Hexagonal La2PdNiSb2 from first principles

The starting structure is a calculated one from the Open Quantum Materials Database.

We optimised the atoms and lattice with plane-wave r2SCAN in our DFT code, keeping the symmetry. For comparison we relaxed it with PBEsol (our DFT code).

Computing times, on virtual CPUs of a shared AMD EPYC server
Method | k-points | One run
r2SCAN (our DFT code) | 10×10×5 | 53 s on 1 CPU
PBEsol (our DFT code) | 10×10×5 | 43 s on 1 CPU
r2SCAN (our DFT code, second run) | 10×10×5 | 2 min on 1 CPU
HSE06 (our DFT code) | 8×8×4 | 96 s on 6 CPUs
HISS+SOC (our DFT code) | 8×8×4 | 4.1 min on 16 CPUs
PBEsol+DMFT (w2dynamics) | 10×10×6 | not given
One run is the wall time to compute the 6-atom cell from scratch, at fixed geometry with those k-points, plus any analysis of its bands, orbitals and charges, which differs between methods. DMFT's k-points and times are for primitive cells, which can have fewer atoms, and one run covers its bands and all the iterations of its loop.

The properties listed below are for a state with no moment on Ni. The plasma energy is the unscreened one, from the bands' slopes on the Fermi surface, which was sampled on a fine grid of its own, and not on the k-mesh. It is not the plasmon's energy, which is shifted by transitions between bands. Among metals that have been measured, Drude fits to optical data mostly come within 10% of such values for simple and noble metals. They are up to about 40% lower for transition metals and their compounds, and lower still for strongly correlated ones. The mean over directions is a root mean square, and can be far from the value in any one direction: here the values in the basal plane and along c differ by a factor of up to 2.4. The product ρλ of resistivity and mean free path follows from the Fermi surface alone, which was sampled on a fine grid of its own, and not on the k-mesh. It assumes one mean free path λ for all electrons, and gives neither ρ nor λ by itself. The smaller it is, the less resistivity a thin film's or wire's surfaces add. As a guide to real films it is rough: among metals that have been measured, fits to resistivity against thickness match it for some, and are larger for most, at times tenfold. The mean over directions is a harmonic one, and can be far from the value in any one direction: here the values in the basal plane and along c differ by a factor of up to 3.7.

The crystal is hexagonal (P-6m2). Its primitive cell in POSCAR format:
La2PdNiSb2
1.0
4.5292 0 0
-2.2646 3.9224 0
0 0 8.3648
Ni Pd Sb La
1 1 2 2
Direct
0.3333 0.6667 0
0.6667 0.3333 0.5
0.3333 0.6667 0.5
0.6667 0.3333 0
0 0 0.2476
0 0 0.7524

Method | Formation energy (eV/atom) | Volume per atom (Å³) | Drude plasma energy (mean over directions), in eV | Resistivity times mean free path, ρλ (mean over directions), in 10⁻¹⁶ Ω m²
r2SCAN | −1.102 | 24.77 | 1.57 | 75.2
PBEsol | −0.991 | 23.81 | n/a | n/a

It has no band gap in r2SCAN. It has none in HSE06 or HISS+SOC either. GAM in the program VASP disagrees on the formation energy, giving −0.706 eV/atom. Dynamical mean-field theory (PBEsol+DMFT in w2dynamics; U = 8.5 eV and J = 0.93 eV on Ni d; a static U of 2 eV on Sb p; no 4f states) describes the paramagnet at 600 K. Such results depend on U and J, and some true Mott insulators stay metals. The paramagnet is a Fermi liquid. It has a mass enhancement of 1.1 and no large unscreened d moment.

At 0 K, PBEsol finds it unstable, with imaginary vibration at the zone centre (down to 49i cm⁻¹).